Relaxed structures: Sc3AlN4

One point defect at a time was put into Sc3AlN4: N vacancy (next to 1 Al and 5 Sc); Sc vacancy (site 1 of 2); Sc-on-Al antisite. The perfect cell has 32 atoms. Its lattice was held, and the atoms relaxed.

A neutral N vacancy (next to 1 Al and 5 Sc) in Sc3AlN4 (C2/m), 32-atom cell, relaxed in PBEsol:
31
Lattice="-5.1179 -4.639 -0.0189 -4.2068 1.5463 -5.3148 6.029 -1.5463 -5.277" pbc="T T T"
Sc -0.982 -1.549 -9.289
N -2.453 -3.088 -8.586
Al 1.347 0.002 -7.972
Al 1.353 -3.09 -7.928
Al -3.712 -1.537 -7.864
N -5.055 -3.088 -7.365
N 0.052 -4.628 -7.327
N 0.052 -1.556 -7.327
Sc -1.447 -3.098 -6.728
Sc 3.719 -1.528 -6.611
Sc -1.392 -0.015 -6.622
N -2.815 -4.642 -6.001
N -7.944 -3.087 -6.034
N 2.282 -3.091 -5.99
N -2.812 -1.553 -6.015
Sc 0.95 -4.678 -5.326
Sc -4.2 -3.088 -5.299
Sc 0.945 -1.51 -5.324
Sc -4.215 0 -5.308
N -5.592 -1.546 -4.617
N 4.647 -1.529 -4.569
N -0.476 -0.02 -4.594
Sc -6.992 -3.097 -4.004
Sc -1.927 -4.676 -3.927
Sc -1.939 -1.504 -3.931
N -3.337 -3.093 -3.283
N 1.766 -1.539 -3.268
N -3.345 -0.007 -3.281
Al 0.45 -0.01 -2.656
N -0.846 -1.554 -2.051
Sc -2.305 -3.094 -1.348

A neutral Sc vacancy (site 1 of 2) in Sc3AlN4 (C2/m), 32-atom cell, relaxed in PBEsol:
31
Lattice="-5.1179 -4.639 -0.0189 -4.2068 1.5463 -5.3148 6.029 -1.5463 -5.277" pbc="T T T"
Sc -0.977 -1.57 -9.3
N -2.397 -3.103 -8.612
Al 1.376 -0.04 -7.96
N -4.939 -3.191 -7.424
N 0.049 -4.641 -7.307
N 0.029 -1.533 -7.31
Sc -1.426 0.05 -6.657
Sc -1.406 -3.093 -6.644
Sc 3.71 -1.597 -6.614
N -2.804 -4.639 -6.002
N -8.011 -3.166 -6.008
N 2.217 -3.013 -5.97
N -2.837 -1.555 -6.033
Sc -4.258 -3.067 -5.384
Sc 0.96 -4.641 -5.333
Sc 0.889 -1.516 -5.281
Sc -4.264 -0.055 -5.348
N -0.506 0.029 -4.658
N -0.489 -3.085 -4.581
N 4.64 -1.572 -4.598
N -5.516 -1.56 -4.443
Sc -7.009 -3.079 -4.032
Sc -1.897 -4.601 -3.912
Sc -1.912 -1.573 -3.893
N -3.412 -3.094 -3.337
N 1.79 -1.527 -3.271
N -3.337 0.002 -3.267
Al -4.609 -4.574 -2.601
Al 0.393 -3.085 -2.642
Al -4.618 -1.585 -2.612
N -0.755 -1.456 -2.095

A neutral Sc-on-Al antisite in Sc3AlN4 (C2/m), 32-atom cell, relaxed in PBEsol:
{"group": "P-1", "cell": {"a": 6.908, "b": 6.952, "c": 8.16, "alpha": 90.29, "beta": 114.73, "gamma": 107.52}, "sites": [["Al", "1b", 0, 0, 0.5], ["Al", "2i", 0.497, 0.2486, 0.7483], ["N", "2i", 0.0622, 0.7231, 0.5913], ["N", "2i", 0.0625, 0.2175, 0.0933], ["N", "2i", 0.1903, 0.1545, 0.7705], ["N", "2i", 0.1962, 0.6595, 0.2817], ["N", "2i", 0.3085, 0.095, 0.4787], ["N", "2i", 0.318, 0.5976, 0.976], ["N", "2i", 0.4375, 0.0252, 0.1587], ["N", "2i", 0.439, 0.5264, 0.6594], ["Sc", "1c", 0, 0.5, 0], ["Sc", "2i", 0.1253, 0.9376, 0.1916], ["Sc", "2i", 0.1254, 0.4365, 0.6875], ["Sc", "2i", 0.2511, 0.3745, 0.3773], ["Sc", "2i", 0.2511, 0.8768, 0.8738], ["Sc", "2i", 0.3753, 0.3118, 0.0605], ["Sc", "2i", 0.3765, 0.8141, 0.5622]]}
